BeCd2Zn3Te6 (P3m1)

This crystal was modelled from MgCd2Zn3S6 (P3m1; itself made from CdS by substitution) by replacing S by Te, then replacing Mg by Be.

The geometry is from HSE06 (our DFT code, 420 eV cutoff) under symmetry constraints. Single-point runs followed with G0W0@r2SCAN (VASP). Values from r2SCAN (our DFT code) follow a separate relaxation.

Computing times, on virtual CPUs of a shared AMD EPYC server
Method | k-points | One run
HSE06 (our DFT code) | 4×4×1 | 58 s on 2 CPUs
r2SCAN (our DFT code) | 7×7×1 | 72 s on 1 CPU
GLLB-SC (GPAW) | 7×7×1 | not given
mTASK (VASP) | 7×7×1 | not given
G0W0@r2SCAN (VASP) | 3×3×1 | not given
One run is the wall time to compute the 12-atom cell from scratch, at fixed geometry with those k-points, plus any analysis of its bands, orbitals and charges, which differs between methods. Semilocal runs correct the energies, forces and stresses of HSE06 (our DFT code) for a coarse k-mesh, and a single run's time leaves them out.

The G0W0@r2SCAN gap is rough, as its basis and k-mesh aren't fully converged. Spin-orbit coupling is left out of the properties listed below, though the crystal holds Te. The HSE06 k-mesh is coarse, which can put its gap about 0.05 eV off.

The crystal is trigonal (P3m1). Its primitive cell in extended XYZ format, in Å:
12
Lattice="4.3739 0 0 -2.187 3.7879 0 0 0 21.6661" pbc="T T T"
Be 2.187 1.263 18.293
Te 0 0 2.591
Te 0 2.525 6.127
Te 2.187 1.263 9.65
Te 0 0 13.611
Te 0 2.525 17.597
Te 2.187 1.263 20.723
Zn 0 0 21.604
Zn 0 2.525 3.472
Zn 2.187 1.263 7.001
Cd 0 0 10.803
Cd 0 2.525 14.774

At 0 K, HSE06 finds no imaginary vibration at the zone centre, though PBEsol in our DFT code finds a vibration that is very soft or unstable.

Band gap (eV): HSE06 gives 1.80, G0W0@r2SCAN gives 2.01, r2SCAN gives 1.40
Formation energy (eV/atom): HSE06 gives −0.547, r2SCAN gives −0.506
Volume per atom (Å³): HSE06 gives 29.91, r2SCAN gives 29.72
Harmonic-mean electron mass (m_e): r2SCAN gives 0.120
Harmonic-mean hole mass (m_e): r2SCAN gives 0.34

In HSE06 the gap is direct. rVV10 in the program VASP disagrees on the band gap, giving 0.51 eV. Local-orbital LDA in the program GPAW disagrees on the band gap, giving 0.66 eV. mBJ in the program VASP has no result, as it failed a test of convergence.